Relaxed structures: In2AlAsSb2

In In2AlAsSb2, every As atom was replaced by N or P. Each began in the structure of In2AlAsSb2, and the atoms and the lattice relaxed within its symmetry.

In2AlAsSb2 (P3m1), relaxed in r2SCAN:
{"group": "P3m1", "cell": {"a": 4.441, "c": 10.863}, "sites": [["Al", "1a", 0, 0, 0.9877], ["As", "1a", 0, 0, 0.7613], ["In", "1b", "1/3", "2/3", 0.3263], ["In", "1c", "2/3", "1/3", 0.6846], ["Sb", "1b", "1/3", "2/3", 0.0659], ["Sb", "1c", "2/3", "1/3", 0.4243]]}

In2AlNSb2 (P3m1), relaxed in r2SCAN:
{"group": "P3m1", "cell": {"a": 4.168, "c": 10.354}, "sites": [["Al", "1a", 0, 0, 0.9477], ["In", "1b", "1/3", "2/3", 0.3184], ["In", "1c", "2/3", "1/3", 0.72], ["N", "1a", 0, 0, 0.7684], ["Sb", "1b", "1/3", "2/3", 0.0505], ["Sb", "1c", "2/3", "1/3", 0.445]]}

In2AlPSb2 (P3m1), relaxed in r2SCAN:
{"group": "P3m1", "cell": {"a": 4.393, "c": 10.748}, "sites": [["Al", "1a", 0, 0, 0.9817], ["In", "1b", "1/3", "2/3", 0.3257], ["In", "1c", "2/3", "1/3", 0.6904], ["P", "1a", 0, 0, 0.7616], ["Sb", "1b", "1/3", "2/3", 0.0633], ["Sb", "1c", "2/3", "1/3", 0.4274]]}

In2AlPSb2 (P3m1), held on the lattice of In2AlAsSb2, relaxed in r2SCAN:
{"group": "P3m1", "cell": {"a": 4.443, "c": 10.861}, "sites": [["Al", "1a", 0, 0, 0.9815], ["In", "1b", "1/3", "2/3", 0.3261], ["In", "1c", "2/3", "1/3", 0.6901], ["P", "1a", 0, 0, 0.7621], ["Sb", "1b", "1/3", "2/3", 0.0633], ["Sb", "1c", "2/3", "1/3", 0.4269]]}
